Crystal record: Li2CdI4 (P-42m)

This crystal was built from Ag2HgI4 (P-42m) by replacing Hg by Cd, then replacing Ag by Li.

How was it computed?
Our DFT code relaxed the cell in HSE06, with our DFT code's soft PAW datasets, plane waves to 420 eV, Gaussian smearing of 0.02 eV. A copy was also relaxed with r2SCAN (our DFT code) and the machine-learned potential PET-OMat-S.

Computing times, on virtual CPUs of a shared AMD EPYC server
Method | k-points | One run
HSE06 (our DFT code) | 4×4×5 | 94 s on 2 CPUs
r2SCAN (our DFT code) | 4×4×5 | 52 s on 1 CPU
rSCAN (GPAW) | 4×4×5 | not given
TASK (GPAW) | 4×4×5 | not given
DD-RSH-CAM (our DFT code) | 3×3×3 | 92 s on 1 CPU
HSE06+BSE (VASP) | 5×5×5 | not given
PET-OMat-S | n/a | under 1 s on 1 CPU
One run is the wall time to compute the 7-atom cell from scratch, at fixed geometry with those k-points, plus any analysis of its bands, orbitals and charges, which differs between methods. One run of DD-RSH-CAM (our DFT code) leaves out the run for its permittivity. The time of a method with +BSE in its name includes its semilocal bands and screening, but not the run whose gap it borrows.

Spin-orbit coupling is left out of the properties listed below, though the crystal holds I. The formation energy's elemental references include the I2 molecule.

Where are the atoms?
The crystal is tetragonal (P-42m). Its primitive cell in fractional coordinates:
a, b, c = 6.489, 6.489, 6.272 Å; α, β, γ = 90°, 90°, 90°
Li 0 0.5 0
Li 0.5 0 0
I 0.755 0.245 0.2496
I 0.245 0.245 0.7504
I 0.245 0.755 0.2496
I 0.755 0.755 0.7504
Cd 0.5 0.5 0.5

Li has 4 I at 2.78 Å; Cd has 4 I at 2.82 Å.

What does the calculation predict?
Property | Method and value
Band gap (eV) | HSE06 gives 3.66, r2SCAN gives 3.09
Formation energy (eV/atom) | HSE06 gives −1.167, r2SCAN gives −1.238, PET-OMat-S gives −1.083
Volume per atom (Å³) | HSE06 gives 37.73, r2SCAN gives 37.22, PET-OMat-S gives 38.54
Bulk modulus (GPa) | PET-OMat-S gives 10
Harmonic-mean electron mass (m_e) | r2SCAN gives 0.327
Harmonic-mean hole mass (m_e) | r2SCAN gives 0.92

In HSE06 the gap is direct. The hybrid DD-RSH-CAM in our DFT code disagrees on the band gap, giving 4.93 eV. TASK in the program GPAW disagrees on the harmonic-mean electron mass, giving 0.432 m_e. Excitons were added by the Bethe-Salpeter equation (HSE06+BSE, in VASP), on r2SCAN bands moved rigidly to the gap of HSE06. The equation's k-mesh and limited bands can put its refractive index 5% off, or 10% near the absorption edge. HSE06's gap is often 1 to 3 eV too narrow in a wide-gap crystal, and about 1 eV in a thin film, which puts the excitons too low by as much, and an index up to 15% too high. In HSE06+BSE, the mean refractive index at 589 nm is 2.15.

What is known of its stability?
At 0 K, HSE06 finds no imaginary vibration at the zone centre.